Relaxed structures: Sn2PtTe3S2Se

In Sn2PtTe3S2Se, every Pt atom was replaced by V, Ge or Zr. Each began in the structure of Sn2PtTe3S2Se, and the atoms and the lattice relaxed within its symmetry.

Sn2PtTe3S2Se (P3m1), relaxed in PBE+D3(BJ) (GPAW):
{"group": "P3m1", "cell": {"a": 3.929, "c": 16.414}, "sites": [["Pt", "1b", "1/3", "2/3", 0.3325], ["S", "1a", 0, 0, 0.2651], ["S", "1a", 0, 0, 0.5489], ["Se", "1a", 0, 0, 0.9151], ["Sn", "1b", "1/3", "2/3", 0.0125], ["Sn", "1b", "1/3", "2/3", 0.6393], ["Te", "1c", "2/3", "1/3", 0.1233], ["Te", "1c", "2/3", "1/3", 0.4146], ["Te", "1c", "2/3", "1/3", 0.7487]]}

Sn2GeTe3S2Se (P3m1), held on the lattice of Sn2PtTe3S2Se, relaxed in PBE+D3(BJ) (GPAW):
{"group": "P3m1", "cell": {"a": 3.929, "c": 16.414}, "sites": [["Ge", "1b", "1/3", "2/3", 0.3252], ["S", "1a", 0, 0, 0.2406], ["S", "1a", 0, 0, 0.5595], ["Se", "1a", 0, 0, 0.9123], ["Sn", "1b", "1/3", "2/3", 0.0094], ["Sn", "1b", "1/3", "2/3", 0.6488], ["Te", "1c", "2/3", "1/3", 0.1227], ["Te", "1c", "2/3", "1/3", 0.4214], ["Te", "1c", "2/3", "1/3", 0.7601]]}
